Relaxed structures: HfGe2

In HfGe2, every Ge atom was replaced by Ga, Sn or Pb. Each began in the structure of HfGe2, and the atoms and the lattice relaxed within its symmetry.

HfGe2 (Cmcm), relaxed in r2SCAN (VASP):
{"group": "Cmcm", "cell": {"a": 3.779, "b": 15.002, "c": 3.749}, "sites": [["Ge", "4c", 0, 0.2503, 0.25], ["Ge", "4c", 0, 0.4408, 0.75], ["Hf", "4c", 0, 0.1064, 0.75]]}

HfGa2 (Cmcm), relaxed in r2SCAN (VASP):
{"group": "Cmcm", "cell": {"a": 3.989, "b": 14.091, "c": 3.777}, "sites": [["Ga", "4c", 0, 0.2528, 0.25], ["Ga", "4c", 0, 0.4347, 0.75], ["Hf", "4c", 0, 0.0908, 0.75]]}

HfSn2 (Cmcm), relaxed in r2SCAN (VASP):
{"group": "Cmcm", "cell": {"a": 4.127, "b": 15.69, "c": 4.198}, "sites": [["Hf", "4c", 0, 0.1037, 0.25], ["Sn", "4c", 0, 0.25, 0.75], ["Sn", "4c", 0, 0.4335, 0.25]]}

HfSn2 (Cmcm), relaxed in PBEsol (VASP):
{"group": "Cmcm", "cell": {"a": 4.106, "b": 15.341, "c": 4.205}, "sites": [["Hf", "4c", 0, 0.1013, 0.25], ["Sn", "4c", 0, 0.2498, 0.75], ["Sn", "4c", 0, 0.4322, 0.25]]}

HfPb2 (Cmcm), relaxed in PBEsol (VASP):
{"group": "Cmcm", "cell": {"a": 4.268, "b": 15.497, "c": 4.421}, "sites": [["Hf", "4c", 0, 0.0929, 0.25], ["Pb", "4c", 0, 0.2505, 0.75], ["Pb", "4c", 0, 0.4277, 0.25]]}
